Relaxed structures from a DFT study of interstitial B in ZrO2 (P21/c)

They can include metastable forms and reference structures, such as a clean host or a free molecule. Learned potentials proposed many of the starting structures, and made any amorphous part.

A periodic cell (BO48Zr24, charge +2, net moment 1 μB), relaxed in HSE06:
73
Lattice="6.0144 -5.2253 -5.2696 6.0144 5.2253 -5.2696 3.4302 0 10.5104" pbc="T T T"
O 8.485 0.833 -7.069
Zr 10.174 -0.239 -6.769
Zr 7.349 2.394 -6.371
O 9.042 -1.758 -6.012
O 10.937 1.27 -5.39
O 6.264 -1.294 -5.162
O 11.414 -1.243 -5.155
O 6.215 3.957 -5.125
O 8.278 -3.806 -4.535
O 8.113 1.762 -4.431
Zr 9.957 -2.305 -4.158
Zr 9.907 2.714 -4.239
Zr 6.924 0.203 -3.744
Zr 12.139 0.231 -3.747
Zr 6.604 -5.034 -3.646
O 8.64 -0.948 -3.448
O 5.373 1.34 -2.763
O 10.537 1.312 -2.784
O 5.239 -3.862 -2.726
O 5.829 -1.347 -2.539
O 11.005 -1.344 -2.538
O 5.79 3.891 -2.504
O 7.643 -4.346 -1.923
O 2.526 0.919 -1.853
O 7.701 0.865 -1.854
O 12.864 0.904 -1.854
Zr 14.553 -0.231 -1.554
Zr 4.247 -0.21 -1.529
Zr 9.414 -0.226 -1.547
Zr 6.505 -2.807 -1.121
Zr 6.537 2.369 -1.13
O 3.102 -1.824 -0.872
O 8.228 3.522 -0.893
O 8.225 -1.735 -0.826
O 10.079 1.275 -0.16
O 4.979 1.316 -0.131
O 5.425 -1.284 0.102
O 10.543 -1.267 0.092
B 2.97 0.265 0.692
O 7.269 -3.504 0.755
O 7.28 1.731 0.765
O 12.391 1.736 0.774
Zr 8.971 -2.384 1.069
Zr 8.993 2.823 1.076
Zr 6.096 0.216 1.502
Zr 11.216 0.223 1.49
O 2.657 -0.718 1.581
O 7.778 -0.895 1.813
O 12.937 -0.892 1.82
O 7.809 4.333 1.813
O 9.635 -3.877 2.496
O 4.463 1.333 2.461
O 9.643 1.345 2.474
O 4.856 -1.353 2.718
O 10.106 -1.354 2.719
O 10.118 3.884 2.749
O 6.806 0.88 3.398
Zr 8.54 -0.211 3.708
Zr 3.405 -0.174 3.769
Zr 5.623 -2.828 4.137
Zr 10.741 -2.813 4.074
Zr 5.647 2.394 4.143
O 7.334 -1.703 4.444
O 7.349 3.486 4.439
O 4.052 1.265 5.119
O 9.216 1.255 5.125
O 9.25 -3.938 5.173
O 4.522 -1.259 5.37
O 6.369 1.724 6.033
Zr 8.063 -2.34 6.335
Zr 8.076 2.783 6.338
Zr 5.191 0.213 6.789
O 6.915 -0.856 7.074

A periodic cell (BO48Zr24, charge +1), relaxed in HSE06:
73
Lattice="6.0144 -5.2253 -5.2696 6.0144 5.2253 -5.2696 3.4302 0 10.5104" pbc="T T T"
O 8.457 0.775 -7.061
Zr 10.186 -0.232 -6.762
Zr 7.35 2.372 -6.382
O 9.04 -1.779 -6.018
O 10.941 1.272 -5.392
O 6.26 -1.293 -5.161
O 11.405 -1.23 -5.154
O 6.216 3.961 -5.136
O 8.107 1.767 -4.453
Zr 9.888 2.816 -4.284
Zr 9.945 -2.333 -4.175
Zr 12.111 0.254 -3.755
Zr 6.623 -5.019 -3.657
Zr 6.914 0.209 -3.745
O 8.636 -0.952 -3.463
O 5.377 1.354 -2.764
O 10.532 1.361 -2.8
O 5.234 -3.852 -2.722
O 5.837 -1.34 -2.542
O 10.999 -1.334 -2.543
O 5.783 3.899 -2.501
O 7.642 -4.328 -1.909
O 7.715 0.877 -1.869
O 2.509 0.911 -1.845
O 12.849 0.908 -1.845
Zr 9.418 -0.22 -1.561
Zr 14.546 -0.227 -1.559
Zr 4.221 -0.197 -1.432
Zr 6.496 -2.793 -1.13
Zr 6.547 2.383 -1.142
O 3.149 -1.944 -0.967
O 8.23 3.538 -0.854
O 8.253 -1.739 -0.84
O 10.08 1.278 -0.169
O 5.043 1.373 -0.146
O 5.535 -1.316 0.082
O 10.552 -1.261 0.092
B 3.038 0.105 0.732
O 2.307 1.316 0.739
O 7.283 -3.51 0.757
O 7.3 1.728 0.769
O 12.379 1.751 0.786
Zr 8.967 -2.379 1.067
Zr 8.985 2.832 1.082
Zr 6.062 0.219 1.481
Zr 11.22 0.219 1.487
O 2.53 -0.79 1.703
O 7.774 -0.89 1.81
O 12.947 -0.879 1.808
O 7.797 4.342 1.82
O 9.628 -3.882 2.498
O 9.644 1.343 2.471
O 4.466 1.352 2.479
O 10.1 -1.365 2.716
O 4.859 -1.311 2.704
O 10.115 3.884 2.748
O 6.803 0.885 3.393
Zr 8.531 -0.214 3.698
Zr 3.386 -0.164 3.772
Zr 5.61 -2.814 4.129
Zr 10.739 -2.827 4.084
Zr 5.644 2.398 4.141
O 7.327 -1.699 4.448
O 7.35 3.486 4.435
O 4.056 1.271 5.125
O 9.202 1.25 5.122
O 9.245 -3.927 5.174
O 4.527 -1.256 5.365
O 6.366 1.739 6.038
Zr 8.085 2.787 6.342
Zr 8.051 -2.317 6.362
Zr 5.197 0.215 6.79
O 6.914 -0.833 7.084

A periodic cell (BO48Zr24, net moment 1 μB), relaxed in HSE06:
73
Lattice="6.0144 -5.2253 -5.2696 6.0144 5.2253 -5.2696 3.4302 0 10.5104" pbc="T T T"
O 8.548 0.921 -7.122
Zr 10.286 -0.205 -6.835
Zr 7.312 -2.822 -6.298
O 9.097 -1.772 -6.127
O 10.934 1.307 -5.428
O 6.251 -1.266 -5.188
O 11.417 -1.225 -5.181
O 6.143 3.873 -5.166
O 8.143 1.747 -4.554
O 8.003 -3.229 -4.328
Zr 9.84 -2.363 -4.196
Zr 9.87 2.82 -4.166
Zr 6.976 0.229 -3.792
Zr 12.1 0.228 -3.766
O 8.73 -0.773 -3.502
O 5.338 -3.881 -2.761
O 5.408 1.356 -2.803
O 10.531 1.37 -2.791
O 5.947 -1.368 -2.575
O 10.977 -1.341 -2.534
O 5.801 3.883 -2.534
O 7.719 -4.355 -1.886
O 7.699 0.911 -1.873
O 12.856 0.902 -1.879
O 2.586 0.772 -1.772
Zr 4.475 -0.166 -1.599
Zr 9.402 -0.212 -1.556
Zr 14.58 -0.218 -1.557
Zr 6.536 -2.882 -1.174
Zr 6.529 2.447 -1.137
O 2.805 -1.467 -0.873
O 8.237 -1.728 -0.842
O 8.23 3.526 -0.797
B 2.264 -0.117 -0.673
O 5.013 1.334 -0.152
O 10.082 1.269 -0.165
O 5.356 -1.274 0.077
O 10.541 -1.274 0.105
O 7.282 -3.523 0.746
O 7.29 1.724 0.774
O 12.386 1.73 0.771
Zr 8.992 -2.407 1.072
Zr 8.97 2.835 1.072
Zr 1 0.206 1.387
Zr 6.07 0.236 1.493
Zr 11.214 0.222 1.491
O 7.769 -0.914 1.789
O 12.912 -0.881 1.803
O 7.786 4.337 1.816
O 2.634 -0.977 1.861
O 9.724 -3.922 2.499
O 4.488 1.342 2.456
O 9.627 1.316 2.471
O 10.088 -1.372 2.731
O 4.98 -1.34 2.719
O 10.104 3.852 2.699
O 6.812 0.891 3.389
Zr 8.516 -0.255 3.691
Zr 3.403 -0.218 3.696
Zr 5.651 -2.84 4.136
Zr 10.687 2.329 4.098
Zr 5.633 2.4 4.129
O 7.333 -1.716 4.445
O 7.308 3.511 4.437
O 9.099 -3.91 5.117
O 9.202 1.231 5.094
O 4.072 1.264 5.112
O 4.544 -1.267 5.35
O 6.38 1.703 6.061
Zr 8.128 -2.417 6.352
Zr 8.079 2.85 6.351
Zr 5.223 0.169 6.71
O 6.966 -0.886 7.071

A periodic cell (BO48Zr24, charge -1), relaxed in HSE06:
73
Lattice="6.0144 -5.2253 -5.2696 6.0144 5.2253 -5.2696 3.4302 0 10.5104" pbc="T T T"
O 8.613 1.04 -7.194
Zr 10.26 -0.127 -6.691
Zr 7.291 -2.897 -6.353
Zr 7.358 2.407 -6.341
O 8.924 -1.649 -5.901
O 11.048 1.381 -5.412
O 11.607 -1.374 -5.238
O 6.207 3.993 -5.166
O 6.176 -1.314 -5.147
B 8.918 -0.528 -4.841
O 8.144 -3.551 -4.502
O 7.948 2.035 -4.317
Zr 9.982 -2.491 -4.21
Zr 9.806 2.838 -4.171
Zr 6.927 0.228 -3.791
Zr 11.994 0.177 -3.818
O 8.545 -1.052 -3.498
O 5.393 -3.863 -2.765
O 10.453 1.311 -2.79
O 5.318 1.385 -2.752
O 10.97 -1.353 -2.546
O 5.803 -1.329 -2.516
O 5.862 3.904 -2.543
O 7.707 0.811 -1.87
O 2.553 0.924 -1.851
O 12.813 0.876 -1.92
O 7.714 -4.349 -1.832
Zr 14.518 -0.24 -1.582
Zr 4.276 -0.223 -1.536
Zr 9.435 -0.223 -1.525
Zr 6.531 2.389 -1.183
Zr 6.536 -2.814 -1.135
O 8.293 3.432 -0.873
O 3.069 -1.7 -0.793
O 8.255 -1.728 -0.82
O 4.964 1.244 -0.139
O 10.094 1.236 -0.147
O 5.415 -1.251 0.106
O 10.559 -1.288 0.111
O 12.444 1.649 0.712
O 7.293 1.676 0.749
O 7.297 -3.531 0.778
Zr 8.975 -2.424 1.084
Zr 8.97 2.813 1.081
Zr 0.924 0.212 1.535
Zr 6.107 0.186 1.508
Zr 11.24 0.208 1.531
O 7.802 -0.918 1.82
O 2.711 -0.793 1.814
O 7.761 4.289 1.803
O 12.882 -0.972 1.936
O 9.639 -3.914 2.488
O 4.566 1.31 2.527
O 9.658 1.312 2.477
O 4.98 -1.378 2.739
O 10.096 3.867 2.748
O 10.119 -1.372 2.757
O 6.871 0.894 3.406
Zr 3.414 -0.227 3.721
Zr 8.558 -0.237 3.728
Zr 5.639 -2.865 4.126
Zr 5.652 2.368 4.161
O 7.317 -1.728 4.442
O 7.311 3.533 4.486
O 9.192 -3.964 5.107
O 4.083 1.256 5.135
O 9.205 1.269 5.091
O 4.541 -1.288 5.389
O 6.414 1.69 6.032
Zr 8.093 -2.403 6.355
Zr 8.118 2.868 6.384
Zr 5.212 0.211 6.779
O 6.892 -0.923 7.095

A periodic cell (BO48Zr24, charge +2, net moment 1 μB), relaxed in HSE06:
73
Lattice="6.0144 -5.2253 -5.2696 6.0144 5.2253 -5.2696 3.4302 0 10.5104" pbc="T T T"
O 8.542 0.899 -7.123
Zr 10.235 -0.184 -6.799
Zr 7.357 2.395 -6.362
O 8.827 -1.62 -5.835
O 10.95 1.279 -5.413
O 11.368 -1.273 -5.189
O 6.246 3.943 -5.153
O 6.54 -1.315 -5.045
B 7.913 -1.686 -4.644
O 8.146 1.749 -4.495
O 8.003 -3.152 -4.374
Zr 9.825 2.826 -4.199
Zr 10.091 -2.493 -4.109
Zr 12.093 0.256 -3.767
O 8.529 -0.946 -3.58
Zr 6.795 0.447 -3.623
O 5.324 -3.89 -2.758
O 10.5 1.317 -2.779
O 5.158 1.358 -2.624
O 10.937 -1.355 -2.549
O 5.799 -1.335 -2.523
O 5.828 3.975 -2.529
O 7.684 -4.337 -1.867
O 12.852 0.908 -1.889
O 2.481 0.848 -1.805
O 7.686 0.894 -1.822
Zr 14.527 -0.277 -1.569
Zr 4.248 -0.252 -1.521
Zr 9.424 -0.193 -1.53
Zr 6.497 -2.823 -1.142
Zr 6.495 2.429 -1.132
O 8.225 -1.713 -0.861
O 3.052 -1.749 -0.824
O 8.219 3.505 -0.836
O 10.1 1.259 -0.161
O 4.889 1.276 -0.074
O 5.394 -1.269 0.093
O 10.541 -1.267 0.078
O 7.254 -3.495 0.749
O 7.227 1.731 0.778
O 12.439 1.698 0.762
Zr 8.965 -2.401 1.021
Zr 8.957 2.816 1.07
Zr 0.886 0.187 1.548
Zr 6.092 0.168 1.504
Zr 11.229 0.208 1.507
O 2.67 -0.779 1.747
O 7.79 -0.893 1.786
O 7.741 4.299 1.817
O 12.882 -0.963 1.916
O 9.605 -3.941 2.41
O 4.549 1.314 2.535
O 9.651 1.314 2.469
O 4.97 -1.364 2.739
O 10.083 -1.391 2.699
O 10.082 3.854 2.716
O 6.85 0.878 3.404
Zr 3.386 -0.224 3.709
Zr 8.535 -0.177 3.661
Zr 10.662 -2.968 3.927
Zr 5.666 -2.831 4.138
Zr 5.651 2.369 4.194
O 7.487 -1.736 4.473
O 7.316 3.521 4.491
O 9.26 -3.981 5.085
O 9.175 1.24 5.133
O 4.061 1.25 5.105
O 4.542 -1.298 5.356
O 6.378 1.684 6.049
Zr 8.099 -2.407 6.377
Zr 8.124 2.827 6.371
Zr 5.201 0.16 6.736
O 6.916 -0.916 7.077

A periodic cell (BO48Zr24, charge +3), relaxed in DD-RSH-CAM:
73
Lattice="6.0144 -5.2253 -5.2696 6.0144 5.2253 -5.2696 3.4302 0 10.5104" pbc="T T T"
O 8.554 0.929 -7.128
Zr 10.24 -0.161 -6.792
Zr 7.346 2.398 -6.363
O 8.822 -1.597 -5.815
O 10.945 1.282 -5.409
O 11.37 -1.278 -5.187
O 6.198 3.927 -5.132
O 6.559 -1.35 -5.01
B 7.927 -1.716 -4.652
O 8.1 1.748 -4.467
O 8.032 -3.185 -4.417
Zr 9.831 2.835 -4.173
Zr 10.096 -2.504 -4.119
Zr 12.105 0.261 -3.768
Zr 6.837 0.388 -3.67
O 8.493 -1 -3.562
O 5.333 -3.899 -2.763
O 10.517 1.315 -2.785
O 5.336 1.415 -2.715
O 10.908 -1.358 -2.545
O 5.773 -1.318 -2.504
O 5.812 3.95 -2.52
O 7.691 -4.313 -1.893
O 2.539 0.9 -1.858
O 7.722 0.93 -1.882
O 12.867 0.936 -1.912
Zr 14.518 -0.27 -1.565
Zr 4.227 -0.261 -1.52
Zr 9.429 -0.187 -1.514
Zr 6.504 -2.821 -1.135
Zr 6.526 2.431 -1.109
O 3.031 -1.715 -0.782
O 8.201 -1.68 -0.834
O 8.206 3.527 -0.803
O 10.117 1.263 -0.165
O 4.915 1.283 -0.116
O 5.365 -1.269 0.11
O 10.525 -1.264 0.092
O 7.269 -3.514 0.722
O 7.246 1.708 0.745
O 12.449 1.678 0.748
Zr 8.961 -2.398 1.022
Zr 8.958 2.827 1.083
Zr 6.098 0.162 1.499
Zr 11.218 0.216 1.51
Zr 0.883 0.184 1.552
O 7.766 -0.919 1.812
O 2.64 -0.822 1.788
O 7.728 4.278 1.846
O 12.852 -0.982 1.945
O 9.634 -3.941 2.398
O 4.56 1.297 2.509
O 9.658 1.316 2.468
O 4.95 -1.365 2.749
O 10.059 -1.383 2.713
O 10.072 3.86 2.737
O 6.859 0.911 3.372
Zr 8.513 -0.17 3.648
Zr 3.377 -0.22 3.714
Zr 10.669 -2.964 3.917
Zr 5.669 -2.832 4.141
Zr 5.64 2.372 4.173
O 7.482 -1.709 4.509
O 7.282 3.551 4.514
O 9.281 -3.99 5.072
O 9.206 1.216 5.14
O 4.075 1.259 5.089
O 4.528 -1.297 5.371
O 6.393 1.675 6.017
Zr 8.079 -2.414 6.382
Zr 8.057 2.862 6.358
Zr 5.204 0.162 6.728
O 6.896 -0.935 7.109

A periodic cell (BO48Zr24, charge +2, net moment 1 μB), relaxed in DD-RSH-CAM:
73
Lattice="6.0144 -5.2253 -5.2696 6.0144 5.2253 -5.2696 3.4302 0 10.5104" pbc="T T T"
O 8.503 0.853 -7.096
Zr 10.168 -0.24 -6.767
Zr 7.356 2.389 -6.377
O 9.027 -1.743 -5.99
O 10.947 1.28 -5.396
O 6.245 -1.294 -5.154
O 11.397 -1.235 -5.146
O 6.189 3.951 -5.116
O 8.29 -3.829 -4.53
O 8.129 1.734 -4.464
Zr 9.953 -2.304 -4.155
Zr 9.914 2.708 -4.245
Zr 6.927 0.204 -3.751
Zr 12.145 0.23 -3.748
Zr 6.604 -5.036 -3.646
O 8.631 -0.958 -3.427
O 5.387 1.345 -2.774
O 10.557 1.31 -2.793
O 5.241 -3.862 -2.732
O 10.984 -1.352 -2.529
O 5.817 -1.345 -2.533
O 5.785 3.901 -2.5
O 7.644 -4.331 -1.931
O 2.543 0.939 -1.87
O 7.716 0.887 -1.882
O 12.88 0.927 -1.88
Zr 14.545 -0.234 -1.552
Zr 4.247 -0.208 -1.526
Zr 9.408 -0.227 -1.545
Zr 6.508 -2.805 -1.121
Zr 6.547 2.367 -1.136
O 8.218 3.54 -0.875
O 3.088 -1.801 -0.847
O 8.208 -1.708 -0.8
O 10.097 1.276 -0.173
O 5.007 1.319 -0.146
O 5.42 -1.287 0.108
O 10.526 -1.269 0.103
O 7.286 -3.53 0.732
B 2.964 0.256 0.72
O 7.303 1.705 0.734
O 12.408 1.711 0.748
Zr 8.964 -2.382 1.073
Zr 8.989 2.822 1.077
Zr 6.105 0.22 1.494
Zr 11.222 0.223 1.485
O 2.658 -0.716 1.594
O 7.762 -0.918 1.838
O 7.793 4.305 1.839
O 12.914 -0.925 1.85
O 4.479 1.327 2.447
O 9.652 -3.878 2.489
O 9.662 1.344 2.46
O 4.839 -1.354 2.729
O 10.089 -1.355 2.732
O 10.102 3.887 2.763
O 6.826 0.911 3.366
Zr 8.531 -0.211 3.709
Zr 3.399 -0.171 3.777
Zr 5.626 -2.828 4.13
Zr 10.744 -2.812 4.068
Zr 5.652 2.391 4.142
O 7.314 -1.675 4.47
O 7.324 3.514 4.466
O 4.065 1.271 5.104
O 9.23 1.257 5.11
O 9.267 -3.936 5.167
O 4.505 -1.259 5.383
O 6.388 1.69 6.003
Zr 8.055 -2.336 6.338
Zr 8.068 2.781 6.337
Zr 5.195 0.214 6.79
O 6.896 -0.877 7.103

A periodic cell (BO48Zr24, charge +1), relaxed in DD-RSH-CAM:
73
Lattice="6.0144 -5.2253 -5.2696 6.0144 5.2253 -5.2696 3.4302 0 10.5104" pbc="T T T"
O 8.483 0.806 -7.092
Zr 10.185 -0.234 -6.76
Zr 7.357 2.365 -6.384
O 9.028 -1.759 -5.994
O 10.95 1.281 -5.399
O 6.237 -1.293 -5.149
O 11.383 -1.222 -5.139
O 6.185 3.951 -5.125
O 8.12 1.734 -4.475
Zr 9.889 2.805 -4.282
Zr 9.937 -2.325 -4.166
Zr 12.119 0.257 -3.755
Zr 6.632 -5.02 -3.662
Zr 6.918 0.209 -3.749
O 8.626 -0.963 -3.433
O 5.401 1.367 -2.781
O 10.556 1.359 -2.807
O 5.238 -3.858 -2.731
O 5.823 -1.337 -2.536
O 10.978 -1.335 -2.53
O 5.783 3.914 -2.492
O 7.649 -4.313 -1.921
O 2.528 0.937 -1.865
O 7.728 0.895 -1.892
O 12.871 0.936 -1.874
Zr 9.41 -0.224 -1.554
Zr 14.541 -0.233 -1.56
Zr 4.217 -0.192 -1.428
Zr 6.561 2.377 -1.151
Zr 6.496 -2.791 -1.13
O 3.13 -1.917 -0.926
O 8.229 -1.707 -0.807
O 8.218 3.559 -0.842
O 10.1 1.277 -0.181
O 5.068 1.372 -0.158
O 5.519 -1.324 0.087
O 10.535 -1.267 0.107
O 7.298 -3.537 0.732
B 3.037 0.131 0.73
O 7.325 1.697 0.737
O 2.311 1.311 0.751
O 12.4 1.717 0.756
Zr 8.958 -2.38 1.071
Zr 8.98 2.83 1.083
Zr 6.068 0.223 1.481
Zr 11.226 0.217 1.483
O 2.547 -0.777 1.681
O 7.751 -0.919 1.838
O 12.919 -0.925 1.844
O 7.781 4.311 1.844
O 9.647 -3.882 2.489
O 9.663 1.339 2.459
O 4.485 1.354 2.464
O 10.08 -1.368 2.734
O 4.842 -1.31 2.714
O 10.097 3.882 2.76
O 6.823 0.915 3.36
Zr 8.519 -0.217 3.701
Zr 3.38 -0.161 3.772
Zr 5.615 -2.817 4.127
Zr 10.742 -2.825 4.083
Zr 5.649 2.394 4.136
O 7.305 -1.669 4.477
O 7.322 3.517 4.46
O 4.067 1.274 5.106
O 9.216 1.251 5.103
O 9.269 -3.932 5.163
O 4.51 -1.258 5.379
O 6.389 1.697 6.003
Zr 8.077 2.789 6.34
Zr 8.047 -2.318 6.365
Zr 5.205 0.215 6.792
O 6.89 -0.868 7.113

A periodic cell (BO48Zr24, net moment 1 μB), relaxed in DD-RSH-CAM:
73
Lattice="6.0144 -5.2253 -5.2696 6.0144 5.2253 -5.2696 3.4302 0 10.5104" pbc="T T T"
O 8.553 0.932 -7.141
Zr 10.281 -0.199 -6.84
Zr 7.314 -2.798 -6.31
O 9.09 -1.758 -6.122
O 10.95 1.311 -5.438
O 6.24 -1.266 -5.185
O 11.397 -1.219 -5.169
O 6.12 3.877 -5.162
O 8.155 1.736 -4.578
O 8.01 -3.234 -4.355
Zr 9.829 -2.362 -4.196
Zr 9.873 2.818 -4.168
Zr 6.981 0.235 -3.797
Zr 12.102 0.228 -3.771
O 8.719 -0.782 -3.486
O 5.345 -3.881 -2.773
O 5.42 1.352 -2.813
O 10.546 1.372 -2.808
O 5.944 -1.37 -2.571
O 10.955 -1.343 -2.521
O 5.785 3.879 -2.521
O 7.734 -4.334 -1.907
O 7.708 0.932 -1.896
O 12.862 0.918 -1.895
O 2.555 0.737 -1.74
Zr 4.479 -0.17 -1.607
Zr 9.395 -0.213 -1.555
Zr 14.558 -0.22 -1.556
Zr 6.54 -2.884 -1.182
Zr 6.534 2.445 -1.139
O 2.822 -1.475 -0.859
O 8.222 -1.707 -0.823
O 8.214 3.551 -0.77
B 2.298 -0.148 -0.624
O 5.026 1.336 -0.165
O 10.1 1.274 -0.178
O 5.354 -1.273 0.086
O 10.524 -1.274 0.114
O 7.294 -3.544 0.726
O 7.303 1.705 0.754
O 12.403 1.72 0.754
Zr 8.984 -2.402 1.073
Zr 8.963 2.837 1.073
Zr 1.016 0.197 1.389
Zr 6.072 0.239 1.488
Zr 11.22 0.228 1.485
O 7.755 -0.926 1.809
O 12.903 -0.888 1.814
O 7.764 4.314 1.842
O 2.624 -1.01 1.89
O 4.5 1.341 2.442
O 9.735 -3.911 2.483
O 9.642 1.319 2.457
O 10.073 -1.362 2.738
O 4.968 -1.337 2.732
O 10.081 3.855 2.71
O 6.819 0.905 3.376
Zr 8.507 -0.251 3.69
Zr 3.399 -0.218 3.698
Zr 5.654 -2.835 4.135
Zr 10.693 2.334 4.094
Zr 5.631 2.398 4.131
O 7.331 -1.709 4.459
O 7.288 3.521 4.456
O 9.139 -3.913 5.098
O 9.216 1.234 5.085
O 4.085 1.263 5.1
O 4.535 -1.272 5.366
O 6.381 1.697 6.061
Zr 8.13 -2.418 6.348
Zr 8.074 2.853 6.352
Zr 5.225 0.167 6.723
O 6.969 -0.891 7.082

A periodic cell (BO48Zr24, charge -1), relaxed in DD-RSH-CAM:
73
Lattice="6.0144 -5.2253 -5.2696 6.0144 5.2253 -5.2696 3.4302 0 10.5104" pbc="T T T"
O 8.619 1.044 -7.204
Zr 10.251 -0.128 -6.69
Zr 7.29 -2.907 -6.358
Zr 7.368 2.404 -6.341
O 8.918 -1.656 -5.89
O 11.067 1.367 -5.419
O 11.592 -1.387 -5.224
O 6.19 3.99 -5.151
O 6.156 -1.32 -5.133
B 8.882 -0.549 -4.865
O 8.154 -3.582 -4.527
O 7.966 2.025 -4.351
Zr 9.977 -2.504 -4.209
Zr 9.802 2.849 -4.168
Zr 6.932 0.23 -3.796
Zr 12.007 0.181 -3.813
O 8.541 -1.066 -3.508
O 5.407 -3.859 -2.769
O 10.475 1.312 -2.801
O 5.324 1.4 -2.75
O 5.786 -1.324 -2.501
O 10.955 -1.346 -2.545
O 5.85 3.915 -2.533
O 7.734 -4.315 -1.859
O 7.727 0.836 -1.902
O 2.558 0.936 -1.873
O 12.829 0.898 -1.937
Zr 14.513 -0.247 -1.578
Zr 4.268 -0.223 -1.533
Zr 9.429 -0.215 -1.525
Zr 6.53 2.396 -1.179
Zr 6.547 -2.814 -1.136
O 3.066 -1.682 -0.778
O 8.236 -1.695 -0.8
O 8.27 3.465 -0.839
O 10.113 1.24 -0.169
O 4.975 1.244 -0.144
O 5.4 -1.251 0.125
O 10.542 -1.286 0.118
O 7.317 -3.55 0.748
O 7.311 1.647 0.724
O 12.451 1.637 0.7
Zr 8.974 -2.421 1.083
Zr 8.966 2.813 1.084
Zr 0.927 0.213 1.538
Zr 6.122 0.187 1.51
Zr 11.248 0.21 1.525
O 2.691 -0.82 1.847
O 7.747 4.264 1.831
O 12.877 -0.977 1.944
O 7.784 -0.949 1.85
O 9.656 -3.917 2.477
O 4.585 1.307 2.516
O 9.675 1.303 2.456
O 4.96 -1.374 2.757
O 10.102 -1.376 2.768
O 10.079 3.863 2.765
O 6.89 0.918 3.384
Zr 3.407 -0.23 3.728
Zr 8.559 -0.241 3.734
Zr 5.65 -2.863 4.122
Zr 5.663 2.368 4.16
O 7.3 -1.702 4.472
O 7.295 3.554 4.506
O 9.202 -3.965 5.095
O 4.103 1.262 5.122
O 9.225 1.262 5.08
O 4.522 -1.285 5.407
O 6.427 1.674 6.012
Zr 8.085 -2.4 6.361
Zr 8.114 2.874 6.391
Zr 5.219 0.213 6.776
O 6.884 -0.935 7.115

A periodic cell (BO48Zr24, charge +2, net moment 1 μB), relaxed in DD-RSH-CAM:
73
Lattice="6.0144 -5.2253 -5.2696 6.0144 5.2253 -5.2696 3.4302 0 10.5104" pbc="T T T"
O 8.564 0.931 -7.154
Zr 10.232 -0.181 -6.797
Zr 7.366 2.396 -6.365
O 8.805 -1.59 -5.819
O 10.964 1.282 -5.423
O 11.355 -1.275 -5.182
O 6.229 3.937 -5.142
O 6.542 -1.335 -5.022
B 7.913 -1.686 -4.649
O 8.168 1.717 -4.525
O 8.014 -3.162 -4.407
Zr 9.823 2.829 -4.197
Zr 10.083 -2.497 -4.107
Zr 12.101 0.26 -3.774
O 8.505 -0.978 -3.567
Zr 6.81 0.446 -3.629
O 5.336 -3.895 -2.77
O 10.518 1.314 -2.79
O 5.177 1.347 -2.636
O 10.914 -1.357 -2.541
O 5.775 -1.337 -2.507
O 5.813 3.98 -2.522
O 7.698 -4.312 -1.894
O 12.867 0.933 -1.915
O 2.499 0.869 -1.83
O 7.706 0.915 -1.849
Zr 14.518 -0.28 -1.563
Zr 4.246 -0.249 -1.522
Zr 9.425 -0.191 -1.525
Zr 6.5 -2.824 -1.143
Zr 6.503 2.433 -1.133
O 3.033 -1.718 -0.792
O 8.208 -1.688 -0.837
O 8.201 3.532 -0.806
O 10.119 1.26 -0.176
O 4.903 1.284 -0.078
O 5.377 -1.265 0.106
O 10.528 -1.269 0.089
O 7.274 -3.518 0.723
O 7.252 1.7 0.746
O 12.454 1.678 0.736
Zr 8.961 -2.398 1.024
Zr 8.951 2.819 1.075
Zr 0.883 0.186 1.55
Zr 6.098 0.171 1.502
Zr 11.238 0.212 1.502
O 7.769 -0.921 1.812
O 2.646 -0.816 1.782
O 7.722 4.273 1.844
O 12.867 -0.982 1.938
O 9.624 -3.938 2.399
O 4.563 1.306 2.525
O 9.665 1.307 2.458
O 10.064 -1.387 2.709
O 10.061 3.854 2.731
O 4.954 -1.362 2.753
O 6.87 0.911 3.374
Zr 3.38 -0.226 3.714
Zr 8.528 -0.171 3.653
Zr 10.665 -2.965 3.925
Zr 5.672 -2.831 4.137
Zr 5.655 2.368 4.192
O 7.48 -1.706 4.502
O 7.296 3.546 4.519
O 9.272 -3.989 5.074
O 9.196 1.239 5.128
O 4.075 1.254 5.095
O 4.527 -1.3 5.371
O 6.396 1.658 6.022
Zr 8.091 -2.402 6.386
Zr 8.116 2.828 6.373
Zr 5.204 0.161 6.737
O 6.89 -0.945 7.106
